Relaxed structures: Mg3SiO

In Mg3SiO, a fraction x of the O atoms was replaced by S. Every composition used one cell of 10 atoms with 2 of these sites, and the atoms and the lattice relaxed.

Mg3SiO (Imma), relaxed in vdW-DF2 (VASP):
{"group": "Imma", "cell": {"a": 5.964, "b": 8.521, "c": 6.102}, "sites": [["Mg", "4e", 0, 0.25, 0.0676], ["Mg", "8g", 0.25, 0.0374, 0.75], ["O", "4a", 0, 0, 0], ["Si", "4e", 0, 0.25, 0.504]]}

Mg6Si2SO (C2/m), unstable to distortion according to a learned potential, relaxed in PBEsol (VASP):
{"group": "C2/m", "cell": {"a": 10.845, "b": 6.03, "c": 6.455, "beta": 122.94}, "sites": [["Mg", "4i", 0.2312, 0.5, 0.8368], ["Mg", "8j", 0.0682, 0.2591, 0.3452], ["O", "2d", 0, 0.5, 0.5], ["S", "2a", 0, 0, 0], ["Si", "4i", 0.2473, 0, 0.738]]}

Mg6Si2SO (C2/m), unstable to distortion according to a learned potential, relaxed in vdW-DF2 (VASP) (doubtful: it relaxed to a cell whose proportions differ from the given one's by over 8%):
{"group": "C2/m", "cell": {"a": 11.535, "b": 5.938, "c": 6.521, "beta": 119.24}, "sites": [["Mg", "4i", 0.2467, 0.5, 0.8683], ["Mg", "8j", 0.0833, 0.2613, 0.3685], ["O", "2d", 0, 0.5, 0.5], ["S", "2a", 0, 0, 0], ["Si", "4i", 0.2469, 0, 0.7272]]}

Mg3SiS (Imma), unstable to distortion according to a learned potential, relaxed in PBEsol (VASP):
{"group": "Imma", "cell": {"a": 6.07, "b": 10.579, "c": 6.626}, "sites": [["Mg", "4e", 0, 0.25, 0.1241], ["Mg", "8g", 0.25, 0.1008, 0.75], ["S", "4a", 0, 0, 0], ["Si", "4e", 0, 0.25, 0.5191]]}

Mg3SiS (Imma), unstable to distortion according to a learned potential, relaxed in vdW-DF2 (VASP):
{"group": "Imma", "cell": {"a": 6.093, "b": 11.238, "c": 6.669}, "sites": [["Mg", "4e", 0, 0.25, 0.1354], ["Mg", "8g", 0.25, 0.1052, 0.75], ["S", "4a", 0, 0, 0], ["Si", "4e", 0, 0.25, 0.5261]]}
